W4Ti2C3Si3 (P3m1)

W4Ti2C3Si3 was modelled from W4Mo2C3Si3 (P3m1; itself made from WC by substitution) by replacing Mo by Ti.

Structure relaxed by r2SCAN in a DFT program. Relaxed separately: the hybrid HSE06.

Computing times, on virtual CPUs of a shared AMD EPYC server
Method | k-points | One run
r2SCAN | 14×14×2 | 1.7 min on 1 CPU
HSE06 | 13×13×2 | 63 s on 8 CPUs
One run is the wall time to compute the 12-atom cell from scratch, at fixed geometry with those k-points, plus any analysis of its bands, orbitals and charges, which differs between methods.

The formation energy's elemental references include diamond-cubic C. The resistivity is only the part that phonons cause in a perfect, ordered crystal, by the Boltzmann equation with harmonic phonons and no thermal expansion. In tests, half of 74 compounds measured 1.1 to 2 times r2SCAN's value, or 1.2 to 2.1 times PBEsol's, in part from their defects. A quarter measured more, carbides often several times as much, and a few about a third less than was computed. Spin-orbit coupling is left out, and can matter with W: in tests with Ta, W, Re, Ir and Pt, leaving it out put the resistivity 4 to 36% low. With a mean free path under about 3 nm a real metal's resistivity begins to saturate. That is left out, and may be why PBEsol puts titanium's and vanadium's about 25% high. Vanadium's is 60% high in r2SCAN, which makes its coupling too strong. The mean over directions is the inverse of the mean conductivity, and is near a polycrystal's value. HSE06 tends to make a metal's bands too wide and its moments too large, so a GGA is often nearer to measurement.

Trigonal, P3m1 (No. 156), with a = 2.955 Å, c = 20.025 Å
C 1a (0, 0, 0.4387), 1a (0, 0, 0.5841), 1a (0, 0, 0.7237)
Si 1a (0, 0, 0.0882), 1a (0, 0, 0.2752), 1a (0, 0, 0.8906)
Ti 1b (1/3, 2/3, 0.9891), 1b (1/3, 2/3, 0.5116)
W 1b (1/3, 2/3, 0.1838), 1b (1/3, 2/3, 0.3735), 1b (1/3, 2/3, 0.6502), 1b (1/3, 2/3, 0.7913)

At 0 K, r2SCAN finds no imaginary vibration in a supercell of 600 atoms.

Formation energy (eV/atom): r2SCAN gives −0.187, HSE06 gives −0.174
Volume per atom (Å³): r2SCAN gives 12.62, HSE06 gives 12.48
Resistivity from phonons at 300 K (mean over directions), in μΩ cm: r2SCAN gives 104

It has no band gap in r2SCAN, and the states at the Fermi level are mainly Ti d and W d. It has none in HSE06 either. PBEsol in a DFT program disagrees on the resistivity from phonons at 300 K (mean over directions), giving 71 μΩ cm.